Computed properties of BeSiBi2 (I-42d)

This crystal was built from BeSiSb2 (I-42d) by replacing Sb by Bi.

The geometry is from r2SCAN (our DFT code, 500 eV cutoff) under symmetry constraints. Values from the hybrid HSE06 (our DFT code), PBEsol (our DFT code) and r2SCAN+SOC (our DFT code) follow a separate relaxation.

Computing times, on virtual CPUs of a shared AMD EPYC server
Method | k-points | One run
r2SCAN (our DFT code) | 6×6×6 | 80 s on 1 CPU
r2SCAN (VASP) | 6×6×6 | not given
PBEsol (our DFT code) | 6×6×6 | 43 s on 1 CPU
SCAN+rVV10 (VASP) | 6×6×6 | not given
r2SCAN+SOC (our DFT code) | 6×6×6 | 2.3 min on 1 CPU
HSE06 (our DFT code) | 3×3×3 | 79 s on 1 CPU
HISS+SOC (our DFT code) | 3×3×3 | 3.7 min on 4 CPUs
One run is the wall time to compute the 8-atom cell from scratch, at fixed geometry with those k-points, plus any analysis of its bands, orbitals and charges, which differs between methods. Semilocal runs correct the energies, forces and stresses of HSE06 (our DFT code) and HISS+SOC (our DFT code) for a coarse k-mesh, and a single run's time leaves them out.

The HSE06 k-mesh is coarse, which can put its gap about 0.05 eV off.

data_BeSiBi2
_symmetry_space_group_name_H-M 'I-42d'
_symmetry_Int_Tables_number 122
_cell_length_a 6.009
_cell_length_b 6.009
_cell_length_c 12.073
_cell_angle_alpha 90
_cell_angle_beta 90
_cell_angle_gamma 90
loop_
_atom_site_label
_atom_site_fract_x
_atom_site_fract_y
_atom_site_fract_z
Be1 0 0 0
Si1 0 0 0.5
Bi1 0.25 0.2747 0.375

Property | r2SCAN | HSE06 | PBEsol | r2SCAN+SOC
Band gap (eV) | 0.38 | 0.67 | 0.15 | 0.00
Formation energy (eV/atom) | 0.291 | 0.272 | 0.326 | 0.333
Volume per atom (Å³) | 27.24 | 26.90 | 26.76 | 27.31
Bulk modulus (GPa) | n/a | n/a | 52 | n/a
Harmonic-mean electron mass (m_e) | 0.152 | 0.153 | n/a | n/a
Harmonic-mean hole mass (m_e) | 0.06 | 0.09 | n/a | n/a
Shear modulus (GPa) | n/a | n/a | 32 | n/a
Debye temperature from elasticity (K) | n/a | n/a | 235 | n/a

In r2SCAN the gap is indirect; the valence edge is mainly Bi p.

At 0 K, r2SCAN finds no imaginary vibration at the zone centre. In r2SCAN it is unstable against its elements.